Crystal record: MgCdZn5Se7 (R3m)

This crystal was modelled from MgCdZn5O7 (R3m; itself made from ZnO by substitution) by replacing O by Se.

How was it computed?
Our DFT code relaxed the cell in HSE06, with our DFT code's soft PAW datasets, plane waves to 420 eV, Gaussian smearing of 0.02 eV, and energies, forces and stresses corrected to twice the k-points along each axis by r2SCAN's change. A copy was also relaxed with r2SCAN (our DFT code) and PBEsol+U (VASP; U = 7.5 eV on Zn d).

Computing times, on virtual CPUs of a shared AMD EPYC server
Method | k-points | One run
HSE06 (our DFT code) | 4×4×4 | 2.9 min on 6 CPUs
r2SCAN (our DFT code) | 7×7×7 | 3.4 min on 2 CPUs
PBEsol+U (VASP) | 7×7×7 | not given
SCAN+rVV10 (VASP) | 7×7×7 | not given
r2SCAN+D3(BJ) (our DFT code) | 7×7×7 | 95 s on 2 CPUs
One run is the wall time to compute the 14-atom cell from scratch, at fixed geometry with those k-points, plus any analysis of its bands, orbitals and charges, which differs between methods. Semilocal runs correct the energies, forces and stresses of HSE06 (our DFT code) for a coarse k-mesh, and a single run's time leaves them out.

The HSE06 k-mesh is coarse, which can put its gap about 0.05 eV off.

Where are the atoms?
The crystal is trigonal (R3m). Its primitive cell in POSCAR format:
MgCdZn5Se7
1.0
2.0464 3.5444 0
-2.0464 3.5444 0
0 -2.3629 23.5398
Se Mg Zn Cd
7 1 5 1
Direct
0.3209 0.3209 0.9626
0.608 0.608 0.8241
0.8952 0.8952 0.6855
0.1823 0.1823 0.5468
0.4627 0.4627 0.388
0.7465 0.7465 0.2396
0.0337 0.0337 0.1011
0.4263 0.4263 0.2788
0.9988 0.9988 0.9963
0.2859 0.2859 0.8578
0.5731 0.5731 0.7192
0.8602 0.8602 0.5807
0.7116 0.7116 0.1349
0.1448 0.1448 0.4345

What is known of its stability?
At 0 K, HSE06 finds no imaginary vibration at the zone centre.

What does the calculation predict?
Property | HSE06 | r2SCAN | PBEsol+U
Band gap (eV) | 2.10 | 1.64 | 1.20
Formation energy (eV/atom) | −0.922 | −0.908 | n/a
Volume per atom (Å³) | 24.39 | 24.04 | 23.11
Harmonic-mean electron mass (m_e) | n/a | 0.134 | n/a

In HSE06 the gap is direct. Local-orbital LDA in the program SIESTA disagrees on the formation energy, giving −0.643 eV/atom. The hybrid DD-PBE0 in our DFT code has no result, as it needs a permittivity, and no sound one was reached.